Crystal record: Cs5Co2FeO6 (I-42d)

The starting structure is that of Rb5Fe3O6 (I-42d), with the Fe on one of its sites replaced by Co, and Rb replaced by Cs.

Method
VASP relaxed the atoms and the lattice in PBE+U, with PBE PAW potentials (O, Fe_pv, Co, Cs_sv), a 520 eV cutoff, Gaussian smearing of 0.05 eV, U = 5.3 eV on Fe d, U = 3.32 eV on Co d and 4×4×4 k-points along the computed cell's own vectors. r2SCAN was run once at that geometry, with no U, from the same starting spins. The spins are collinear and spin–orbit coupling is left out, so no moment has an orbital part. An atom's moment is the part within a sphere round it, so the atoms' moments needn't add up to the cell's. In a test, such moments on V to Ni lay typically 0.2 to 0.4 μB from measured ordered moments. In a test, a search of spin orders like the one below ended with antiparallel spins for three in four known antiferromagnets, and with parallel ones for seven in eight ferromagnets.

Computing times, on virtual CPUs of a shared Intel Xeon server
Method | k-points | Work | Runs | Total CPU time
PBE+U (VASP) | 4×4×4 | 1 cell of 28 atoms, relaxed | 38 | 58 h
r2SCAN (VASP) | 4×4×4 | 1 cell of 28 atoms, fixed geometry | 1 | 3.5 h
A total includes any relaxation, mostly from another method's geometry, and further runs for band edges, spin states, other properties or references, whose cells and meshes can differ.

A machine-learned potential finds that the relaxed structure, once disturbed, distorts and gains about 6 meV per atom or more. The PBE+U formation energy is against the pure elements, each relaxed by the same method but with no U on Fe or Co. It includes the fitted corrections of Wang et al. (2021) that the Materials Project uses: −0.687 eV for each O, −2.256 eV for each Fe and −1.638 eV for each Co. In a test on known compounds, such values lay typically 0.05 eV per atom from measured enthalpies, and over 0.18 in one case of ten. It doesn't show whether the crystal is stable against other compounds.

Results
Property | Method and value
Net spin moment of the 28-atom cell | PBE+U gives 2.00 μB, r2SCAN gives 2.00 μB
Formation energy | PBE+U gives −1.484 eV/atom
Volume | PBE+U gives 23.67 Å³ per atom

In PBE+U the state given has antiparallel spins that don't cancel, and a gap at the computed k-points. Its spins started with sizes of 5 μB on Fe and 4 μB on Co. The crystal was first relaxed from a start with parallel spins, and two other patterns of signs were then tried at that geometry. The lower lay 132 meV per atom of Co or Fe below the first state, so it was relaxed in its turn and is the one given. The first had parallel spins, with a net moment of 22.00 μB for this cell. An order that wasn't tried may lie lower. The relaxation kept the symmetry of the atoms and their starting spins. Any distortions of under 0.02 Å were then averaged out.

Structure
The crystal is tetragonal, I-42d (No. 122), with a = 8.519 Å, c = 18.262 Å. These and the sites are of the conventional cell, and the computed one has 28 atoms.

Element | Site | Position | Spin moment in PBE+U (μB) | Spin moment in r2SCAN (μB)
O | 16e | 0.1350, 0.1247, 0.4408 | −0.04 | −0.06
O | 8d | 0.0396, 3/4, 0.1250 | 0.17 | 0.23
Fe | 4b | 0, 0, 1/2 | −4.08 | −3.80
Co | 8d | 1/4, 1/4, 0.3750 | 2.49 | 2.39
Cs | 4a | 0, 0, 0 | 0.00 | −0.01
Cs | 8c | 0, 0, 0.2299 | 0.00 | −0.01
Cs | 8d | 0.3186, 1/4, 0.1250 | 0.00 | 0.00